Relaxed structures: MgLa3O

In MgLa3O, every O atom was replaced by N or S. Each began in the structure of MgLa3O, and the atoms and the lattice relaxed within its symmetry.

MgLa3O (Pmmm), relaxed in PBEsol (our DFT code):
{"group": "Pmmm", "cell": {"a": 3.68, "b": 4.978, "c": 7.172}, "sites": [["La", "1a", 0, 0, 0], ["La", "2t", 0.5, 0.5, 0.243], ["Mg", "1c", 0, 0, 0.5], ["O", "1e", 0, 0.5, 0]]}

MgLa3O (Pmmm), relaxed in optB86b-vdW (VASP):
{"group": "Pmmm", "cell": {"a": 3.713, "b": 5.007, "c": 7.199}, "sites": [["La", "1a", 0, 0, 0], ["La", "2t", 0.5, 0.5, 0.2454], ["Mg", "1c", 0, 0, 0.5], ["O", "1e", 0, 0.5, 0]]}

MgLa3O (Pmmm), relaxed in MS0 (VASP):
{"group": "Pmmm", "cell": {"a": 3.741, "b": 5.019, "c": 7.228}, "sites": [["La", "1a", 0, 0, 0], ["La", "2t", 0.5, 0.5, 0.2434], ["Mg", "1c", 0, 0, 0.5], ["O", "1e", 0, 0.5, 0]]}

MgLa3O (Pmmm), relaxed in HSE06 (our DFT code):
{"group": "Pmmm", "cell": {"a": 3.791, "b": 4.991, "c": 7.3}, "sites": [["La", "1a", 0, 0, 0], ["La", "2t", 0.5, 0.5, 0.243], ["Mg", "1c", 0, 0, 0.5], ["O", "1e", 0, 0.5, 0]]}

MgLa3O (Pmmm), relaxed in HISS (our DFT code):
{"group": "Pmmm", "cell": {"a": 3.802, "b": 5.002, "c": 7.324}, "sites": [["La", "1a", 0, 0, 0], ["La", "2t", 0.5, 0.5, 0.2434], ["Mg", "1c", 0, 0, 0.5], ["O", "1e", 0, 0.5, 0]]}

MgLa3N (Pmmm), relaxed in PBEsol (our DFT code):
{"group": "Pmmm", "cell": {"a": 3.611, "b": 5.121, "c": 7.249}, "sites": [["La", "1a", 0, 0, 0], ["La", "2t", 0.5, 0.5, 0.2395], ["Mg", "1c", 0, 0, 0.5], ["N", "1e", 0, 0.5, 0]]}

MgLa3N (Pmmm), relaxed in optB86b-vdW (VASP):
{"group": "Pmmm", "cell": {"a": 3.66, "b": 5.141, "c": 7.255}, "sites": [["La", "1a", 0, 0, 0], ["La", "2t", 0.5, 0.5, 0.2421], ["Mg", "1c", 0, 0, 0.5], ["N", "1e", 0, 0.5, 0]]}

MgLa3N (Pmmm), relaxed in HSE06 (our DFT code):
{"group": "Pmmm", "cell": {"a": 3.731, "b": 5.15, "c": 7.392}, "sites": [["La", "1a", 0, 0, 0], ["La", "2t", 0.5, 0.5, 0.2373], ["Mg", "1c", 0, 0, 0.5], ["N", "1e", 0, 0.5, 0]]}

MgLa3S (Pmmm), unstable to distortion according to a learned potential, relaxed in PBEsol (our DFT code):
{"group": "Pmmm", "cell": {"a": 3.889, "b": 5.464, "c": 7.405}, "sites": [["La", "1a", 0, 0, 0], ["La", "2t", 0.5, 0.5, 0.2709], ["Mg", "1c", 0, 0, 0.5], ["S", "1e", 0, 0.5, 0]]}

MgLa3S (Pmmm), unstable to distortion according to a learned potential, relaxed in optB86b-vdW (VASP):
{"group": "Pmmm", "cell": {"a": 3.902, "b": 5.498, "c": 7.47}, "sites": [["La", "1a", 0, 0, 0], ["La", "2t", 0.5, 0.5, 0.2734], ["Mg", "1c", 0, 0, 0.5], ["S", "1e", 0, 0.5, 0]]}

MgLa3S (Pmmm), unstable to distortion according to a learned potential, relaxed in MS0 (VASP):
{"group": "Pmmm", "cell": {"a": 3.966, "b": 5.53, "c": 7.526}, "sites": [["La", "1a", 0, 0, 0], ["La", "2t", 0.5, 0.5, 0.2681], ["Mg", "1c", 0, 0, 0.5], ["S", "1e", 0, 0.5, 0]]}

MgLa3S (Pmmm), unstable to distortion according to a learned potential, relaxed in HSE06 (our DFT code):
{"group": "Pmmm", "cell": {"a": 4.004, "b": 5.523, "c": 7.586}, "sites": [["La", "1a", 0, 0, 0], ["La", "2t", 0.5, 0.5, 0.2633], ["Mg", "1c", 0, 0, 0.5], ["S", "1e", 0, 0.5, 0]]}

MgLa3S (Pmmm), unstable to distortion according to a learned potential, relaxed in HISS (our DFT code):
{"group": "Pmmm", "cell": {"a": 4.014, "b": 5.535, "c": 7.614}, "sites": [["La", "1a", 0, 0, 0], ["La", "2t", 0.5, 0.5, 0.2637], ["Mg", "1c", 0, 0, 0.5], ["S", "1e", 0, 0.5, 0]]}
